Crystal record: NaFeSn2F11 (C2/m)

The starting structure is that of NaHf2VF11 (C2/m), with V replaced by Fe, and Hf replaced by Sn.

VASP relaxed the atoms and the lattice in PBE+U, with PBE PAW potentials (F, Na_pv, Fe_pv, Sn_d), a 520 eV cutoff, Gaussian smearing of 0.05 eV, U = 5.3 eV on Fe d and 4×4×3 k-points along the computed cell's own vectors. r2SCAN was run once at that geometry, with no U, from the same starting spins. The spins are collinear and spin–orbit coupling is left out, so no moment has an orbital part. An atom's moment is the part within a sphere round it, so the atoms' moments needn't add up to the cell's. In a test, such moments on V to Ni lay typically 0.2 to 0.4 μB from measured ordered moments.

Computing times, on virtual CPUs of a shared server
Method | k-points | Work | Runs | Total CPU time
PBE+U (VASP) | 4×4×3 | 1 cell of 15 atoms, relaxed | 3 | 43 min
r2SCAN (VASP) | 4×4×3 | 1 cell of 15 atoms, fixed geometry | 1 | 37 min
A total includes any relaxation, mostly from another method's geometry, and further runs for band edges, spin states, other properties or references, whose cells and meshes can differ.

The PBE+U formation energy is against the pure elements, each relaxed by the same method but with no U on Fe. It includes the fitted corrections of Wang et al. (2021) that the Materials Project uses: −0.462 eV for each F and −2.256 eV for each Fe. In a test on known compounds, such values lay typically 0.05 eV per atom from measured enthalpies, and over 0.18 in one case of ten. It doesn't show whether the crystal is stable against other compounds.

The crystal is monoclinic (C2/m). Its 15-atom cell in POSCAR format:
NaFeSn2F11
1.0
4.5775 -3.3982 -0.0135
4.5775 3.3982 -0.0135
-3.3949 0 7.0618
F Na Fe Sn
11 1 1 2
Direct
0.8121 0.226 0.3076
0.774 0.1879 0.6924
0.1879 0.774 0.6924
0.226 0.8121 0.3076
0.5 0.5 0.5
0.3293 0.6707 0
0.6707 0.3293 0
0.2514 0.2514 0.6531
0.7486 0.7486 0.3469
0.2697 0.2697 0.1137
0.7303 0.7303 0.8863
0 0 0
0 0 0.5
0.5061 0.5061 0.2352
0.4939 0.4939 0.7648

Spin moments in μB, in the same order of atoms:
PBE+U: 0.01 0.01 0.01 0.01 0.00 0.00 0.00 0.02 0.02 0.00 0.00 0.00 3.80 0.01 0.01
r2SCAN: 0.02 0.02 0.02 0.02 0.00 0.00 0.00 0.03 0.03 0.00 0.00 0.00 3.74 0.01 0.01

Net spin moment of the 15-atom cell: PBE+U gives 4.00 μB, r2SCAN gives 4.00 μB
Formation energy: PBE+U gives −2.809 eV/atom
Volume: PBE+U gives 14.63 Å³ per atom

In PBE+U the state given has parallel spins, and a gap at the computed k-points. Its spins started with sizes of 5 μB on Fe. The crystal was relaxed from a start with parallel spins. No other order was tried, so the true one is left open. The relaxation kept the symmetry of the atoms and their starting spins. Any distortions of under 0.02 Å were then averaged out.